Relaxed structures: Fe6CoNi3

In Fe6CoNi3, every Fe atom was replaced by Mn or Ru. Each began in the structure of Fe6CoNi3, and the atoms and the lattice relaxed within its symmetry.

Ru6CoNi3 (P4mm), held on the lattice of Fe6CoNi3, spin-polarized, relaxed in PBEsol (VASP):
{"group": "P4mm", "cell": {"a": 2.45, "c": 18.055}, "sites": [["Co", "1b", 0.5, 0.5, 0.4016], ["Ni", "1b", 0.5, 0.5, 0.2057], ["Ni", "1b", 0.5, 0.5, 0.5976], ["Ni", "1b", 0.5, 0.5, 0.7947], ["Ru", "1a", 0, 0, 0.1064], ["Ru", "1a", 0, 0, 0.305], ["Ru", "1a", 0, 0, 0.4986], ["Ru", "1a", 0, 0, 0.696], ["Ru", "1a", 0, 0, 0.894], ["Ru", "1b", 0.5, 0.5, 0.0003]]}
